Crystal record: La2PAs (R-3m)

The starting structure is a calculated one from the Alexandria database (agm003191253).

Structure relaxed by r2SCAN in the program VASP. Also run on that structure: LDA+SOC (GPAW). Relaxed separately: PBEsol (VASP) and the machine-learned potential PET-OMat-S.

Computing times, on virtual CPUs of a shared Intel Xeon server
Method | k-points | One run
r2SCAN (VASP) | 11×11×11 | not given
r2SCAN (GPAW) | 11×11×11 | 36 min on 8 CPUs
PBEsol (VASP) | 11×11×11 | not given
LDA+SOC (GPAW) | 11×11×11 | 7.6 min on 2 CPUs
MVS (VASP) | 11×11×11 | not given
HSE06 (VASP) | 6×6×6 | not given
HSEsol (VASP) | 6×6×6 | not given
PET-OMat-S | n/a | under 1 s on 1 CPU
One run is the wall time to compute the 4-atom cell from scratch, at fixed geometry with those k-points, plus any analysis of its bands, orbitals and charges, which differs between methods.

The formation energy's elemental references include orthorhombic P. The density of states is a broadened average over interpolated bands, and can be 20% or more from the value at the Fermi level itself.

The crystal is trigonal (R-3m). Its primitive cell in POSCAR format:
La2PAs
1.0
-4.335 0 0
2.1675 -3.7542 0
2.1675 1.2514 7.082
P As La
1 1 2
Direct
0 0.5 0.5
0 0 0
0.4965 0.2482 0.7447
0.5035 0.7518 0.2553

Band gap (eV): r2SCAN gives 0.06, PBEsol gives 0.00, LDA+SOC gives 0.00
Formation energy (eV/atom): r2SCAN gives −1.844, PBEsol gives −1.549, PET-OMat-S gives −1.573
Volume per atom (Å³): r2SCAN gives 28.81, PBEsol gives 27.58, PET-OMat-S gives 28.68
Bulk modulus (GPa): PET-OMat-S gives 67
Density of states at E_F (states/eV per atom): PBEsol gives 0.13, LDA+SOC gives 0.11

At 0 K, PET-OMat-S finds no imaginary vibration in a supercell of 16 atoms.